Relaxed structures: Lu3AlO6

Biaxial strain was applied to Lu3AlO6 in the (100) plane. Positive strain is tensile. Indices refer to the conventional cell of the ordered crystal (Cmc21). The atoms and the rest of the lattice relaxed, so that the only stress is the imposed one.

Lu3AlO6 (Cmc21), relaxed in HSE06 (VASP):
{"group": "Cmc2_1", "cell": {"a": 8.687, "b": 10.868, "c": 5.284}, "sites": [["Al", "4a", 0, 0.3052, 0.4154], ["Lu", "4a", 0, 0.1025, 0.9978], ["Lu", "8b", 0.1923, 0.3944, 0.9505], ["O", "4a", 0, 0.2862, 0.7466], ["O", "4a", 0, 0.4563, 0.2873], ["O", "8b", 0.1545, 0.2368, 0.2481], ["O", "8b", 0.1609, 0.0173, 0.7233]]}

Lu3AlO6 (Cmc21), relaxed in PBEsol (VASP):
{"group": "Cmc2_1", "cell": {"a": 8.623, "b": 10.776, "c": 5.266}, "sites": [["Al", "4a", 0, 0.3054, 0.417], ["Lu", "4a", 0, 0.1024, 0.9989], ["Lu", "8b", 0.1918, 0.3948, 0.9493], ["O", "4a", 0, 0.2847, 0.7501], ["O", "4a", 0, 0.4587, 0.287], ["O", "8b", 0.1562, 0.2369, 0.2462], ["O", "8b", 0.1608, 0.0176, 0.7236]]}

Lu3AlO6 (Cmc21), relaxed in r2SCAN (VASP):
{"group": "Cmc2_1", "cell": {"a": 8.667, "b": 10.831, "c": 5.281}, "sites": [["Al", "4a", 0, 0.305, 0.416], ["Lu", "4a", 0, 0.1026, 0.9982], ["Lu", "8b", 0.1918, 0.3947, 0.9498], ["O", "4a", 0, 0.2854, 0.7472], ["O", "4a", 0, 0.457, 0.2886], ["O", "8b", 0.155, 0.2369, 0.2475], ["O", "8b", 0.1608, 0.0177, 0.7232]]}

Lu3AlO6 (Cmc21), +1.2% biaxial strain in the (100) plane, relaxed in HSE06 (VASP):
{"group": "Cmc2_1", "cell": {"a": 8.631, "b": 11.004, "c": 5.349}, "sites": [["Al", "4a", 0, 0.3055, 0.4152], ["Lu", "4a", 0, 0.1028, 0.9978], ["Lu", "8b", 0.1929, 0.3945, 0.9509], ["O", "4a", 0, 0.2877, 0.7447], ["O", "4a", 0, 0.4553, 0.289], ["O", "8b", 0.1548, 0.2368, 0.2482], ["O", "8b", 0.1607, 0.016, 0.723]]}

Lu3AlO6 (Cmc21), +1.2% biaxial strain in the (100) plane, relaxed in PBEsol (VASP):
{"group": "Cmc2_1", "cell": {"a": 8.561, "b": 10.906, "c": 5.329}, "sites": [["Al", "4a", 0, 0.3058, 0.4169], ["Lu", "4a", 0, 0.1029, 0.9983], ["Lu", "8b", 0.1925, 0.3949, 0.9496], ["O", "4a", 0, 0.286, 0.7483], ["O", "4a", 0, 0.4581, 0.2904], ["O", "8b", 0.1566, 0.237, 0.2461], ["O", "8b", 0.1606, 0.0162, 0.7228]]}

Lu3AlO6 (Cmc21), +1.2% biaxial strain in the (100) plane, relaxed in r2SCAN (VASP):
{"group": "Cmc2_1", "cell": {"a": 8.606, "b": 10.96, "c": 5.344}, "sites": [["Al", "4a", 0, 0.3055, 0.4161], ["Lu", "4a", 0, 0.1029, 0.9973], ["Lu", "8b", 0.1926, 0.3946, 0.9499], ["O", "4a", 0, 0.2865, 0.7456], ["O", "4a", 0, 0.4565, 0.2921], ["O", "8b", 0.1553, 0.2371, 0.2476], ["O", "8b", 0.1608, 0.0163, 0.7224]]}

Lu3AlO6 (Cmc21), +2.4% biaxial strain in the (100) plane, relaxed in HSE06 (VASP):
{"group": "Cmc2_1", "cell": {"a": 8.584, "b": 11.134, "c": 5.413}, "sites": [["Al", "4a", 0, 0.3058, 0.4148], ["Lu", "4a", 0, 0.1027, 0.9988], ["Lu", "8b", 0.1936, 0.3946, 0.9511], ["O", "4a", 0, 0.2896, 0.7428], ["O", "4a", 0, 0.4541, 0.2889], ["O", "8b", 0.155, 0.2365, 0.2487], ["O", "8b", 0.1607, 0.0151, 0.723]]}

Lu3AlO6 (Cmc21), +2.4% biaxial strain in the (100) plane, relaxed in PBEsol (VASP):
{"group": "Cmc2_1", "cell": {"a": 8.503, "b": 11.035, "c": 5.393}, "sites": [["Al", "4a", 0, 0.3062, 0.4169], ["Lu", "4a", 0, 0.1032, 0.9982], ["Lu", "8b", 0.1933, 0.3951, 0.9496], ["O", "4a", 0, 0.2875, 0.7466], ["O", "4a", 0, 0.4574, 0.2933], ["O", "8b", 0.1568, 0.2369, 0.2463], ["O", "8b", 0.1605, 0.015, 0.7221]]}

Lu3AlO6 (Cmc21), +2.4% biaxial strain in the (100) plane, relaxed in r2SCAN (VASP):
{"group": "Cmc2_1", "cell": {"a": 8.55, "b": 11.09, "c": 5.408}, "sites": [["Al", "4a", 0, 0.3059, 0.4161], ["Lu", "4a", 0, 0.1031, 0.997], ["Lu", "8b", 0.1932, 0.3948, 0.9497], ["O", "4a", 0, 0.2881, 0.744], ["O", "4a", 0, 0.4558, 0.295], ["O", "8b", 0.1556, 0.237, 0.2481], ["O", "8b", 0.1607, 0.0151, 0.7217]]}

Lu3AlO6 (Cmc21), +3.6% biaxial strain in the (100) plane, relaxed in HSE06 (VASP):
{"group": "Cmc2_1", "cell": {"a": 8.532, "b": 11.265, "c": 5.476}, "sites": [["Al", "4a", 0, 0.3061, 0.4139], ["Lu", "4a", 0, 0.1022, 0.002], ["Lu", "8b", 0.194, 0.3948, 0.9513], ["O", "4a", 0, 0.2927, 0.7402], ["O", "4a", 0, 0.452, 0.2851], ["O", "8b", 0.1552, 0.2356, 0.2497], ["O", "8b", 0.1607, 0.0146, 0.724]]}

Lu3AlO6 (Cmc21), +3.6% biaxial strain in the (100) plane, relaxed in PBEsol (VASP):
{"group": "Cmc2_1", "cell": {"a": 8.448, "b": 11.165, "c": 5.456}, "sites": [["Al", "4a", 0, 0.3066, 0.4167], ["Lu", "4a", 0, 0.1033, 0.9992], ["Lu", "8b", 0.1939, 0.3953, 0.9491], ["O", "4a", 0, 0.2896, 0.7448], ["O", "4a", 0, 0.4565, 0.295], ["O", "8b", 0.157, 0.2366, 0.2469], ["O", "8b", 0.1605, 0.0141, 0.7216]]}

Lu3AlO6 (Cmc21), +3.6% biaxial strain in the (100) plane, relaxed in r2SCAN (VASP):
{"group": "Cmc2_1", "cell": {"a": 8.497, "b": 11.22, "c": 5.471}, "sites": [["Al", "4a", 0, 0.3063, 0.4155], ["Lu", "4a", 0, 0.103, 0.9989], ["Lu", "8b", 0.1937, 0.3949, 0.9501], ["O", "4a", 0, 0.2905, 0.7418], ["O", "4a", 0, 0.4545, 0.2937], ["O", "8b", 0.1559, 0.2367, 0.2486], ["O", "8b", 0.1606, 0.0142, 0.7219]]}

Lu3AlO6 (Cmc21), +3.6% biaxial strain in the (100) plane, other dimensions held, relaxed in HSE06 (VASP):
{"group": "Cmc2_1", "cell": {"a": 8.691, "b": 11.265, "c": 5.476}, "sites": [["Al", "4a", 0, 0.3052, 0.4123], ["Lu", "4a", 0, 0.1004, 0.0053], ["Lu", "8b", 0.194, 0.3942, 0.9524], ["O", "4a", 0, 0.2943, 0.7396], ["O", "4a", 0, 0.4495, 0.275], ["O", "8b", 0.1537, 0.2342, 0.2507], ["O", "8b", 0.1608, 0.0159, 0.7263]]}

Lu3AlO6 (Cmc21), +3.6% biaxial strain in the (100) plane, other dimensions held, relaxed in PBEsol (VASP):
{"group": "Cmc2_1", "cell": {"a": 8.624, "b": 11.165, "c": 5.456}, "sites": [["Al", "4a", 0, 0.3058, 0.4153], ["Lu", "4a", 0, 0.1015, 0.0022], ["Lu", "8b", 0.1938, 0.395, 0.9494], ["O", "4a", 0, 0.2909, 0.745], ["O", "4a", 0, 0.4546, 0.2869], ["O", "8b", 0.1553, 0.2352, 0.2482], ["O", "8b", 0.1606, 0.0154, 0.7233]]}

Lu3AlO6 (Cmc21), +3.6% biaxial strain in the (100) plane, other dimensions held, relaxed in r2SCAN (VASP):
{"group": "Cmc2_1", "cell": {"a": 8.666, "b": 11.22, "c": 5.471}, "sites": [["Al", "4a", 0, 0.3054, 0.4141], ["Lu", "4a", 0, 0.1013, 0.0026], ["Lu", "8b", 0.1936, 0.3947, 0.9502], ["O", "4a", 0, 0.2919, 0.7417], ["O", "4a", 0, 0.4524, 0.2851], ["O", "8b", 0.1542, 0.2351, 0.2498], ["O", "8b", 0.1608, 0.0157, 0.7238]]}
